Relaxed structures: Sr2TiSnO6

A uniaxial stress strained Sr2TiSnO6 along [100]. Positive strain is tensile. The atoms and the rest of the lattice relaxed, so that the only stress is the imposed one.

Sr2TiSnO6 (I4/m), -1.6% uniaxial strain along [100], relaxed in PBEsol:
{"group": "C2/m", "cell": {"a": 7.833, "b": 8.057, "c": 5.487, "beta": 134.39}, "sites": [["O", "4g", 0, 0.256, 0], ["O", "4i", 0.198, 0.5, 0.9078], ["O", "4i", 0.2117, 0, 0.514], ["Sn", "2a", 0, 0, 0], ["Sr", "4h", 0, 0.2505, 0.5], ["Ti", "2b", 0, 0.5, 0]]}

Sr2TiSnO6 (I4/m), -0.8% uniaxial strain along [100], relaxed in PBEsol:
{"group": "C2/m", "cell": {"a": 7.859, "b": 8.038, "c": 5.531, "beta": 134.7}, "sites": [["O", "4g", 0, 0.2561, 0], ["O", "4i", 0.1991, 0.5, 0.9105], ["O", "4i", 0.2123, 0, 0.5133], ["Sn", "2a", 0, 0, 0], ["Sr", "4h", 0, 0.2503, 0.5], ["Ti", "2b", 0, 0.5, 0]]}

Sr2TiSnO6 (I4/m), +0.8% uniaxial strain along [100], relaxed in PBEsol:
{"group": "C2/m", "cell": {"a": 7.908, "b": 8.003, "c": 5.566, "beta": 134.7}, "sites": [["O", "4g", 0, 0.2562, 0], ["O", "4i", 0.2013, 0.5, 0.9147], ["O", "4i", 0.2143, 0, 0.5131], ["Sn", "2a", 0, 0, 0], ["Sr", "4h", 0, 0.2503, 0.5], ["Ti", "2b", 0, 0.5, 0]]}

Sr2TiSnO6 (I4/m), +1.6% uniaxial strain along [100], relaxed in PBEsol:
{"group": "C2/m", "cell": {"a": 7.93, "b": 7.987, "c": 5.556, "beta": 134.4}, "sites": [["O", "4g", 0, 0.2563, 0], ["O", "4i", 0.2023, 0.5, 0.9163], ["O", "4i", 0.2156, 0, 0.5133], ["Sn", "2a", 0, 0, 0], ["Sr", "4h", 0, 0.2506, 0.5], ["Ti", "2b", 0, 0.5, 0]]}

Sr2TiSnO6 (I4/m), +1.6% uniaxial strain along [100], other dimensions held, relaxed in PBEsol:
{"group": "C2/m", "cell": {"a": 7.949, "b": 8.02, "c": 5.576, "beta": 134.55}, "sites": [["O", "4g", 0, 0.2563, 0], ["O", "4i", 0.2024, 0.5, 0.9167], ["O", "4i", 0.2156, 0, 0.5132], ["Sn", "2a", 0, 0, 0], ["Sr", "4h", 0, 0.2504, 0.5], ["Ti", "2b", 0, 0.5, 0]]}
